Computed properties of Mn2FePt9 (P-3m1)

Mn2FePt9 was derived from MnPt3 (Pm-3m) by replacing 33.3% of the Mn by Ni in an ordered pattern, then replacing Ni by Fe.

Method
We optimised the atoms and lattice with plane-wave PBEsol, keeping the symmetry. For comparison we relaxed it with the hybrid HSE06, the machine-learned potential PET-OMat-S and r2SCAN.

Computing times, on virtual CPUs of a shared AMD EPYC server
Method | k-points | One run
PBEsol | 7×7×5 | 69 s on 1 CPU
r2SCAN | 7×7×5 | 75 s on 1 CPU
HSE06 | 7×7×5 | 64 s on 16 CPUs
PET-OMat-S | n/a | under 1 s on 1 CPU
PBEsol+DMFT (w2dynamics) | 8×8×6 | not given
One run is the wall time to compute the 12-atom cell from scratch, at fixed geometry with those k-points, plus any analysis of its bands, orbitals and charges, which differs between methods. DMFT's k-points and times are for primitive cells, which can have fewer atoms, and one run covers its bands and all the iterations of its loop.

The formation energy's elemental references include antiferromagnetic fcc Mn. HSE06 tends to make a metal's bands too wide and its moments too large, so a GGA is often nearer to measurement. The density of states is a broadened average over interpolated bands, and can be 20% or more from the value at the Fermi level itself. Bulk Mn2FePt9 was computed with parallel spins. At its relaxed geometry under PBEsol, the lower of two antiparallel starts ends about 40 meV per magnetic atom higher, and no other order was tried.

Properties
Property | PBEsol | HSE06 | PET-OMat-S | r2SCAN
Formation energy (eV/atom) | −0.274 | −0.566 | −0.318 | −0.452
Spin moment per atom (μB) | 1.07 | 1.30 | n/a | 1.17
Volume per atom (Å³) | 14.48 | 14.93 | 15.05 | 14.86
Bulk modulus (GPa) | 255 | n/a | 196 | 235
Density of states within 0.4 eV of E_F (states/eV per atom) | 0.81 | 0.42 | n/a | 0.63
Shear modulus (GPa) | 106 | n/a | 76 | 94
Debye temperature from elasticity (K) | 328 | n/a | 281 | 311
Highest phonon at Γ (cm⁻¹) | 215 | n/a | 199 | 209

It has no band gap in PBEsol, and the states at the Fermi level are mainly Pt d. It has none in HSE06 either. Dynamical mean-field theory (PBEsol+DMFT in w2dynamics; U = 6.6 eV and J = 0.82 eV on Fe d; U = 6 eV and J = 0.76 eV on Mn d) describes the paramagnet at 600 K. Such results depend on U and J. The paramagnet is a bad metal, in which d electrons of Fe and Mn scatter too strongly to form quasiparticles, so it has no mass enhancement. It has unscreened d moments of up to 4.0 μB.

Stability
At 0 K, PBEsol finds no imaginary vibration at the zone centre.

Structure
Trigonal, P-3m1 (No. 164), with a = 5.468 Å, c = 6.708 Å
Fe 1a (0, 0, 0)
Mn 2d (2/3, 1/3, 0.334)
Pt 3e (0, 1/2, 0), 6i (0.1661, 0.3322, 0.332)